Relaxed structures: TiGa3

One point defect at a time was put into TiGa3: Ga vacancy (site 2 of 2); Ti-on-Ga antisite (site 2 of 2); H interstitial. The perfect cell has 36 atoms. Its lattice was held, and the atoms relaxed.

A neutral Ga vacancy (site 2 of 2) in TiGa3 (I4/mmm), 36-atom cell, relaxed in PBEsol (GPAW):
{"group": "I4/mmm", "cell": {"a": 11.271, "c": 8.7}, "sites": [["Ga", "4d", 0, 0.5, 0.25], ["Ga", "8h", 0.1642, 0.1642, 0.5], ["Ga", "8i", 0, 0.3315, 0], ["Ga", "16k", 0.1662, 0.3338, 0.25], ["Ga", "16n", 0, 0.1632, 0.2408], ["Ti", "2b", 0, 0, 0.5], ["Ti", "8h", 0.1691, 0.1691, 0], ["Ti", "8j", 0, 0.3329, 0.5]]}

A neutral Ti-on-Ga antisite (site 2 of 2) in TiGa3 (I4/mmm), 36-atom cell, relaxed in PBEsol (GPAW):
{"group": "I4/mmm", "cell": {"a": 11.271, "c": 8.7}, "sites": [["Ga", "4d", 0, 0.5, 0.25], ["Ga", "8h", 0.164, 0.164, 0.5], ["Ga", "8i", 0, 0.3358, 0], ["Ga", "16k", 0.1665, 0.3335, 0.25], ["Ga", "16n", 0, 0.1661, 0.2424], ["Ti", "2a", 0, 0, 0], ["Ti", "2b", 0, 0, 0.5], ["Ti", "8h", 0.1725, 0.1725, 0], ["Ti", "8j", 0, 0.3301, 0.5]]}

A neutral H interstitial in TiGa3 (I4/mmm), 36-atom cell, relaxed in PBEsol (GPAW):
{"group": "I4mm", "cell": {"a": 11.271, "c": 8.7}, "sites": [["Ga", "2a", 0, 0, 0.4971], ["Ga", "4b", 0, 0.5, 0.2467], ["Ga", "8c", 0.1669, 0.1669, 0.9967], ["Ga", "8d", 0, 0.1662, 0.2488], ["Ga", "8d", 0, 0.1756, 0.7455], ["Ga", "8d", 0, 0.3346, 0.4949], ["Ga", "16e", 0.1651, 0.3311, 0.2489], ["H", "2a", 0, 0, 0.7955], ["Ti", "2a", 0, 0, 0.001], ["Ti", "8c", 0.1663, 0.1663, 0.5007], ["Ti", "8d", 0, 0.3326, 0.9984]]}
